K3CdH5 (I4/mcm)

This crystal was derived from K3ZnH5 (I4/mcm) by replacing Zn by Cd.

PBEsol: plane-wave DFT (VASP), gave the structure
HSE06@PBE: hybrid DFT (GPAW), at the PBEsol geometry

Computing times, on virtual CPUs of a shared Intel Xeon server
Method | k-points | One run
PBEsol (VASP) | 4×4×4 | not given
HSE06@PBE (GPAW) | 2×2×2 | 1.8 min on 2 CPUs
One run is the wall time to compute the 18-atom cell from scratch, at fixed geometry with those k-points, plus any analysis of its bands, orbitals and charges, which differs between methods.

The crystal is tetragonal (I4/mcm). Its primitive cell in extended XYZ format, in Å:
18
Lattice="-3.7601 3.7601 5.7845 3.7601 -3.7601 5.7845 3.7601 3.7601 -5.7845" pbc="T T T"
H 4.778 1.018 3.996
H 2.743 -1.018 3.996
H -1.018 4.778 3.996
H 1.018 2.743 3.996
H -1.018 2.743 1.788
H 1.018 4.778 1.788
H 4.778 -1.018 1.788
H 2.743 1.018 1.788
H 0 0 5.784
H 0 0 0
K 5.111 1.351 0
K -1.351 2.409 5.784
K 2.409 1.351 5.784
K 1.351 2.409 0
K 0 0 2.892
K 0 0 8.677
Cd 3.76 0 2.892
Cd 0 3.76 2.892

Cd has 4 H at 1.81 Å.

Property | Method and value
Band gap (eV) | PBEsol gives 3.35, HSE06@PBE gives 4.58
Formation energy (eV/atom) | PBEsol gives −0.193
Volume per atom (Å³) | PBEsol gives 18.17
Mean static permittivity | PBEsol gives 9.0
Bulk modulus (GPa) | PBEsol gives 17
Harmonic-mean electron mass (m_e) | PBEsol gives 0.568
Harmonic-mean hole mass (m_e) | PBEsol gives 2.04
Long-wavelength refractive index | PBEsol gives 1.79
Shear modulus (GPa) | PBEsol gives 12

In PBEsol the gap is indirect; the valence edge is mainly H s; the conduction edge is mainly K d, K s and Cd p. Local-orbital PBEsol+D3 in the program SIESTA disagrees on the formation energy, giving −0.314 eV/atom.

At 0 K, PBEsol finds no imaginary vibration at the zone centre.